Relaxed structures: YMn2Ge2C

Shear strain was applied to YMn2Ge2C between [100] and [001]. The strain is the decrease of the right angle between them, in hundredths of a radian. Indices refer to the conventional cell of the ordered crystal (P4/mmm). Only the atoms relaxed in the strained cells.

YMn2Ge2C (P4/mmm), +0.75% shear strain between [100] and [001], spin-polarized, relaxed in PBE (Quantum ESPRESSO):
{"group": "P2/m", "cell": {"a": 3.917, "b": 3.917, "c": 5.456, "beta": 90.43}, "sites": [["C", "1c", 0, 0, 0.5], ["Ge", "2n", 0.4989, 0.5, 0.2253], ["Mn", "1f", 0, 0.5, 0.5], ["Mn", "1g", 0.5, 0, 0.5], ["Y", "1a", 0, 0, 0]]}

YMn2Ge2C (P4/mmm), +1.5% shear strain between [100] and [001], spin-polarized, relaxed in PBE (Quantum ESPRESSO):
{"group": "P2/m", "cell": {"a": 3.917, "b": 3.917, "c": 5.456, "beta": 90.86}, "sites": [["C", "1c", 0, 0, 0.5], ["Ge", "2n", 0.4978, 0.5, 0.2253], ["Mn", "1f", 0, 0.5, 0.5], ["Mn", "1g", 0.5, 0, 0.5], ["Y", "1a", 0, 0, 0]]}

YMn2Ge2C (P4/mmm), +2.25% shear strain between [100] and [001], spin-polarized, relaxed in PBE (Quantum ESPRESSO):
{"group": "P2/m", "cell": {"a": 3.917, "b": 3.917, "c": 5.456, "beta": 91.29}, "sites": [["C", "1c", 0, 0, 0.5], ["Ge", "2n", 0.4967, 0.5, 0.2253], ["Mn", "1f", 0, 0.5, 0.5], ["Mn", "1g", 0.5, 0, 0.5], ["Y", "1a", 0, 0, 0]]}
